Computed properties of InAl3AsPSb2 (Pmm2)

This crystal was derived from InAl3As2Sb2 (Pmm2; itself made from AlAs by substitution) by replacing 50% of the As by P in an ordered pattern.

PBE: plane-wave DFT (VASP), gave the structure
G0W0@PBE: many-body GW (VASP), at the PBE geometry
PET-MAD-S 1.6: machine-learned potential, relaxed for itself

Computing times, on virtual CPUs of a shared server
Method | k-points | One run
PBE (VASP) | 6×3×4 | 63 s on 1 CPU
r2SCAN (VASP) | 6×3×4 | 2.1 min on 1 CPU
HSE06 (VASP) | 3×2×2 | 2.2 min on 1 CPU
G0W0@PBE (VASP) | 3×2×2 | 16 min on 12 CPUs
PET-MAD-S 1.6 | n/a | under 1 s on 1 CPU
One run is the wall time to compute the 8-atom cell from scratch, at fixed geometry with those k-points, plus any analysis of its bands, orbitals and charges, which differs between methods.

The G0W0@PBE gap is rough, as its k-mesh is coarse. The formation energy's elemental references include orthorhombic P. The hardness isn't simulated, but is estimated as 0.151 times the shear modulus, by Teter's empirical rule. In tests on known covalent crystals, that was typically within 20% of the measured hardness, and at times 50% off. It leaves out the hardening of real samples by alloying, dopants and other defects.

Property | PBE | G0W0@PBE | PET-MAD-S 1.6
Band gap (eV) | 0.47 | 1.02 | n/a
Formation energy (eV/atom) | −0.255 | n/a | −0.365
Volume per atom (Å³) | 27.36 | n/a | 26.66
Bulk modulus (GPa) | 56 | n/a | 58
Vickers hardness estimate (GPa) | 4.7 | n/a | 4.6
Harmonic-mean electron mass (m_e) | 0.088 | n/a | n/a

In PBE the gap is direct; the valence edge is mainly Sb p.

At 0 K, PBE finds no imaginary vibration at the zone centre.

The crystal is orthorhombic (Pmm2). Its primitive cell in POSCAR format:
InAl3AsPSb2
1.0
4.2758 0 0
0 8.4842 0
0 0 6.0333
Al P As In Sb
3 1 1 1 2
Direct
0 0.5 0.016
0.5 0.7522 0.4776
0.5 0.2478 0.4776
0.5 0 0.2761
0.5 0.5 0.2441
0 0 0.0295
0 0.2579 0.7395
0 0.7421 0.7395

In has 2 P at 2.60 and 2 Sb at 2.80 Å.